Cubic Co4Al3Ga from first principles

This crystal was modelled from CoGa (Pm-3m) by replacing 75% of the Ga by Al in an ordered pattern.

PBE: plane-wave DFT (our DFT code), gave the structure
PET-OMat-S: machine-learned potential, relaxed for itself
r2SCAN: meta-GGA DFT (our DFT code), relaxed for itself
LDA: plane-wave DFT (VASP), relaxed for itself

Computing times, on virtual CPUs of a shared Intel Xeon (Granite Rapids) server
Method | k-points | One run
PBE (our DFT code) | 9×9×9 | 26 s on 1 CPU
LDA (VASP) | 9×9×9 | not given
r2SCAN (our DFT code) | 9×9×9 | 22 s on 1 CPU
PET-OMat-S | n/a | under 1 s on 1 CPU
One run is the wall time to compute the 8-atom cell from scratch, at fixed geometry with those k-points, plus any analysis of its bands, orbitals and charges, which differs between methods.

The density of states is a broadened average over interpolated bands, and can be 20% or more from the value at the Fermi level itself. The properties listed below are for a state with no moment on Co.

The crystal is cubic (Im-3m). Its primitive cell in extended XYZ format, in Å:
8
Lattice="2.8587 2.8587 2.8587 -2.8587 2.8587 -2.8587 -2.8587 2.8587 2.8587" pbc="T T T"
Co 0 0 0
Co -2.859 2.859 0
Co 0 2.859 2.859
Co 0 2.859 0
Al 1.429 1.429 1.429
Al -1.429 4.288 1.429
Al -1.429 1.429 1.429
Ga -1.429 1.429 -1.429

At 0 K, PBE finds no imaginary vibration at the zone centre.

Property | PBE | PET-OMat-S | r2SCAN | LDA
Formation energy (eV/atom) | −0.511 | −0.524 | −0.454 | −0.622
Volume per atom (Å³) | 11.68 | 11.67 | 11.31 | 10.99
Bulk modulus (GPa) | 180 | 175 | 200 | n/a
Density of states within 0.4 eV of E_F (states/eV per atom) | 0.48 | n/a | 0.40 | 0.45
Shear modulus (GPa) | 101 | 91 | 126 | n/a
Debye temperature from elasticity (K) | 561 | 531 | 620 | n/a

It has no band gap in PBE, and the states at the Fermi level are mainly Co d.